Relaxed structures: ZrNbCN

The amount of V in ZrNbCN was varied, by putting it in place of one Zr atom in cells of 32 and 16 atoms. In each cell the atoms and the lattice relaxed.

V substituting for Zr in ZrNbCN (P4/mmm), 12.5% V, relaxed in PBE (Quantum ESPRESSO):
{"group": "I4/mmm", "cell": {"a": 9.077, "c": 8.986}, "sites": [["C", "8i", 0, 0.2423, 0], ["C", "8j", 0, 0.2504, 0.5], ["N", "4d", 0, 0.5, 0.25], ["N", "4e", 0, 0, 0.243], ["N", "8f", 0.25, 0.25, 0.25], ["Nb", "16n", 0, 0.2431, 0.2498], ["V", "2a", 0, 0, 0], ["Zr", "2b", 0, 0, 0.5], ["Zr", "4c", 0, 0.5, 0], ["Zr", "8h", 0.2484, 0.2484, 0]]}

V substituting for Zr in ZrNbCN (P4/mmm), 25% V, spin-polarized, relaxed in PBE (Quantum ESPRESSO):
{"group": "I4/mmm", "cell": {"a": 6.362, "c": 8.952}, "sites": [["C", "8h", 0.2422, 0.2422, 0.5], ["N", "4d", 0, 0.5, 0.25], ["N", "4e", 0, 0, 0.2557], ["Nb", "8f", 0.25, 0.25, 0.25], ["V", "2b", 0, 0, 0.5], ["Zr", "2a", 0, 0, 0], ["Zr", "4c", 0, 0.5, 0]]}

V substituting for Zr in ZrNbCN (P4/mmm), 25% V, spin-polarized, relaxed in r2SCAN (GPAW) (doubtful):
{"group": "I4/mmm", "cell": {"a": 6.367, "c": 8.934}, "sites": [["C", "8h", 0.2444, 0.2444, 0.5], ["N", "4d", 0, 0.5, 0.25], ["N", "4e", 0, 0, 0.2543], ["Nb", "8f", 0.25, 0.25, 0.25], ["V", "2b", 0, 0, 0.5], ["Zr", "2a", 0, 0, 0], ["Zr", "4c", 0, 0.5, 0]]}
